LaYCu2 (P4/mmm)

This crystal was derived from LaYAg2 (P4/mmm) by replacing Ag by Cu.

How was it computed?
The DFT code relaxed the cell in r2SCAN, with the DFT code's soft PAW datasets, plane waves to 500 eV, Gaussian smearing of 0.1 eV. A copy was also relaxed with PBEsol.

Computing times, on virtual CPUs of a shared AMD EPYC server
Method | k-points | One run
r2SCAN | 10×10×5 | 28 s on 1 CPU
PBEsol | 10×10×5 | 15 s on 1 CPU
r2SCAN+SOC | 10×10×5 | 42 s on 1 CPU
HSE06 | 8×8×4 | 44 s on 2 CPUs
HISS+SOC | 8×8×4 | 97 s on 8 CPUs
One run is the wall time to compute the 4-atom cell from scratch, at fixed geometry with those k-points, plus any analysis of its bands, orbitals and charges, which differs between methods.

The plasma energy is the unscreened one, from the bands' slopes on the Fermi surface, which was sampled on a fine grid of its own, and not on the k-mesh. It is not the plasmon's energy, which is shifted by transitions between bands. Among metals that have been measured, Drude fits to optical data mostly come within 10% of such values for simple and noble metals. They are up to about 40% lower for transition metals and their compounds, and lower still for strongly correlated ones. The mean over directions is a root mean square. The product ρλ of resistivity and mean free path follows from the Fermi surface alone, which was sampled on a fine grid of its own, and not on the k-mesh. It assumes one mean free path λ for all electrons, and gives neither ρ nor λ by itself. The smaller it is, the less resistivity a thin film's or wire's surfaces add. As a guide to real films it is rough: among metals that have been measured, fits to resistivity against thickness match it for some, and are larger for most, at times tenfold. The mean over directions is a harmonic one. The k-mesh alone can make changes of about 3% in the density of states, so its trend here is hardly resolved.

Where are the atoms?
The crystal is tetragonal (P4/mmm). Its primitive cell in JSON:
{"lattice_angstrom": [[3.5437, 0.0, 0.0], [0.0, 3.5437, 0.0], [0.0, 0.0, 7.1392]], "species": ["Y", "Cu", "Cu", "La"], "fractional": [[0.0, 0.0, 0.5], [0.5, 0.5, 0.2798], [0.5, 0.5, 0.7202], [0.0, 0.0, 0.0]]}

What is known of its stability?
At 0 K, PBEsol finds an imaginary vibration in a supercell of 128 atoms, which may only come from too few k-points.

What does the calculation predict?
Property | r2SCAN | PBEsol
Formation energy (eV/atom) | −0.173 | −0.146
Volume per atom (Å³) | 22.41 | 21.51
Drude plasma energy (mean over directions), in eV | 5.01 | 5.04
Resistivity times mean free path, ρλ (mean over directions), in 10⁻¹⁶ Ω m² | 11.4 | 10.8

It has no band gap in r2SCAN, and the states at the Fermi level are mainly La d and Y d. It has none in HSE06 or HISS+SOC either.